Relaxed structures: Fe17NiGa6

A second Ni atom was put on Fe sites at different distances from the first, in Ni-doped Fe3Ga. All runs used one cell of 24 atoms, in which the atoms and the lattice relaxed.

Fe17NiGa6 (C2), spin-polarized, relaxed in r2SCAN:
{"group": "C2", "cell": {"a": 9.874, "b": 8.99, "c": 6.638, "beta": 98.12}, "sites": [["Fe", "2b", 0, 0.245, 0.5], ["Fe", "4c", 0.0787, 0.6626, 0.1574], ["Fe", "4c", 0.0818, 0.0059, 0.6605], ["Fe", "4c", 0.0863, 0.5043, 0.6718], ["Fe", "4c", 0.0874, 0.1607, 0.1751], ["Fe", "4c", 0.1641, 0.7463, 0.8331], ["Fe", "4c", 0.1679, 0.922, 0.3349], ["Fe", "4c", 0.2455, 0.5068, 0.9918], ["Fe", "4c", 0.2467, 0.1624, 0.4939], ["Ga", "2a", 0, 0.9173, 0], ["Ga", "2b", 0, 0.7514, 0.5], ["Ga", "4c", 0.164, 0.4149, 0.3273], ["Ga", "4c", 0.1652, 0.2526, 0.8356], ["Ni", "2a", 0, 0.4095, 0]]}

Fe17NiGa6 (C2), spin-polarized, relaxed in PBEsol:
{"group": "C2", "cell": {"a": 9.674, "b": 8.843, "c": 6.535, "beta": 97.32}, "sites": [["Fe", "2b", 0, 0.2442, 0.5], ["Fe", "4c", 0.0801, 0.6646, 0.1585], ["Fe", "4c", 0.0809, 0.0041, 0.6606], ["Fe", "4c", 0.086, 0.504, 0.6717], ["Fe", "4c", 0.0879, 0.1617, 0.1751], ["Fe", "4c", 0.1664, 0.7444, 0.833], ["Fe", "4c", 0.1666, 0.9224, 0.3331], ["Fe", "4c", 0.2466, 0.1638, 0.4936], ["Fe", "4c", 0.2466, 0.5047, 0.9937], ["Ga", "2a", 0, 0.9167, 0], ["Ga", "2b", 0, 0.7509, 0.5], ["Ga", "4c", 0.1652, 0.4166, 0.3304], ["Ga", "4c", 0.1658, 0.2514, 0.834], ["Ni", "2a", 0, 0.4132, 0]]}

Fe8NiGa3 (P1), close pair, spin-polarized, relaxed in r2SCAN:
24
Lattice="5.0525 -0.2742 4.1415 -2.7623 4.7817 4.1397 -2.2915 -4.5149 4.1451" pbc="T T T"
Ni 1.467 -0.741 3.115
Fe -1.031 -0.581 3.11
Fe 0.059 1.594 3.134
Ga 2.425 -1.76 5.135
Fe -1.291 -3.941 5.173
Ni -0.073 -1.661 5.181
Ga -2.52 -1.495 5.196
Fe 3.616 0.45 5.201
Fe 1.01 0.589 5.188
Fe -1.442 0.756 5.177
Ga -0.307 3.049 5.206
Fe -2.879 3.17 5.189
Fe 2.846 -3.16 7.239
Ga 0.269 -3.059 7.223
Fe 1.466 -0.766 7.247
Fe -3.592 -0.445 7.245
Fe 0.091 1.603 7.223
Fe 1.302 3.929 7.238
Fe -1.009 -0.581 7.265
Ga 2.565 1.486 7.258
Ga -2.465 1.817 7.263
Fe -0.086 -1.642 9.311
Fe 1.002 0.578 9.304
Fe -1.44 0.722 9.294

Fe8NiGa3 (P1), close pair, spin-polarized, relaxed in PBEsol:
24
Lattice="5.0751 -0.0176 4.1121 -2.5555 4.4213 4.1152 -2.5262 -4.4061 4.1169" pbc="T T T"
Fe -1.219 -0.678 3.078
Ni 1.298 -0.742 3.095
Fe -0.015 1.433 3.091
Ga -2.519 -1.464 5.141
Ni -0.009 -1.495 5.148
Ga 2.511 -1.477 5.135
Fe 1.185 0.712 5.138
Fe 3.841 0.704 5.138
Fe -2.562 2.999 5.147
Fe -1.333 -3.723 5.153
Fe -1.247 0.726 5.152
Ga -0.027 2.946 5.153
Ga -0.005 -2.953 7.189
Fe 2.544 -2.998 7.198
Fe -3.842 -0.693 7.196
Fe -1.22 -0.689 7.192
Fe 1.241 -0.713 7.202
Fe 0.002 1.402 7.197
Ga -2.538 1.511 7.217
Ga 2.533 1.469 7.197
Fe 1.325 3.714 7.204
Fe -0.014 -1.428 9.25
Fe -1.22 0.696 9.256
Fe 1.211 0.711 9.263

Fe8NiGa3 (P-1), middle pair, spin-polarized, relaxed in r2SCAN:
{"group": "P-1", "cell": {"a": 6.538, "b": 6.583, "c": 6.855, "alpha": 86.68, "beta": 86.71, "gamma": 81.06}, "sites": [["Fe", "2i", 0.0553, 0.7775, 0.9167], ["Fe", "2i", 0.0611, 0.2713, 0.4167], ["Fe", "2i", 0.1005, 0.9004, 0.2481], ["Fe", "2i", 0.2283, 0.4379, 0.0871], ["Fe", "2i", 0.2691, 0.0583, 0.9203], ["Fe", "2i", 0.278, 0.5573, 0.4162], ["Fe", "2i", 0.3865, 0.1145, 0.2477], ["Fe", "2i", 0.3964, 0.6054, 0.7506], ["Ga", "2i", 0.105, 0.3979, 0.7494], ["Ga", "2i", 0.2452, 0.9333, 0.5797], ["Ga", "2i", 0.4354, 0.7334, 0.0885], ["Ni", "2i", 0.4345, 0.2309, 0.5871]]}

Fe8NiGa3 (P-1), middle pair, spin-polarized, relaxed in PBEsol:
{"group": "P-1", "cell": {"a": 6.525, "b": 6.551, "c": 6.553, "alpha": 85.03, "beta": 84.37, "gamma": 84.53}, "sites": [["Fe", "2i", 0.0762, 0.7563, 0.9162], ["Fe", "2i", 0.0914, 0.2521, 0.4049], ["Fe", "2i", 0.2443, 0.0841, 0.9233], ["Fe", "2i", 0.2503, 0.4116, 0.0875], ["Fe", "2i", 0.2575, 0.5745, 0.4192], ["Fe", "2i", 0.412, 0.0892, 0.2491], ["Fe", "2i", 0.4166, 0.2552, 0.5786], ["Fe", "2i", 0.4226, 0.5842, 0.7439], ["Ga", "2i", 0.0822, 0.4137, 0.7509], ["Ga", "2i", 0.247, 0.919, 0.5838], ["Ga", "2i", 0.413, 0.7507, 0.0857], ["Ni", "2i", 0.0843, 0.9128, 0.2562]]}

Fe8NiGa3 (C2), far pair, spin-polarized, relaxed in r2SCAN:
{"group": "C2", "cell": {"a": 9.836, "b": 9.011, "c": 6.62, "beta": 98.16}, "sites": [["Fe", "2a", 0, 0.9145, 0], ["Fe", "2b", 0, 0.0875, 0.5], ["Fe", "4c", 0.079, 0.3275, 0.6599], ["Fe", "4c", 0.0797, 0.674, 0.1618], ["Fe", "4c", 0.0861, 0.1735, 0.172], ["Fe", "4c", 0.0864, 0.8295, 0.6734], ["Fe", "4c", 0.1693, 0.4135, 0.3341], ["Fe", "4c", 0.2448, 0.8279, 0.9877], ["Fe", "4c", 0.2485, 0.1727, 0.4934], ["Ga", "2a", 0, 0.4213, 0], ["Ga", "2b", 0, 0.5803, 0.5], ["Ga", "4c", 0.1691, 0.9203, 0.3303], ["Ga", "4c", 0.1695, 0.0829, 0.8386], ["Ni", "4c", 0.1653, 0.5763, 0.8348]]}

Fe8NiGa3 (C2), far pair, spin-polarized, relaxed in PBEsol:
{"group": "C2", "cell": {"a": 9.657, "b": 8.862, "c": 6.52, "beta": 97.5}, "sites": [["Fe", "2a", 0, 0.9124, 0], ["Fe", "2b", 0, 0.0888, 0.5], ["Fe", "4c", 0.079, 0.3288, 0.659], ["Fe", "4c", 0.0808, 0.6729, 0.1631], ["Fe", "4c", 0.086, 0.1725, 0.1721], ["Fe", "4c", 0.0873, 0.8304, 0.6751], ["Fe", "4c", 0.1669, 0.412, 0.3336], ["Fe", "4c", 0.2452, 0.8291, 0.9906], ["Fe", "4c", 0.2478, 0.1713, 0.4949], ["Ga", "2a", 0, 0.4206, 0], ["Ga", "2b", 0, 0.5828, 0.5], ["Ga", "4c", 0.1672, 0.9191, 0.3329], ["Ga", "4c", 0.1684, 0.0832, 0.8364], ["Ni", "4c", 0.167, 0.5786, 0.833]]}
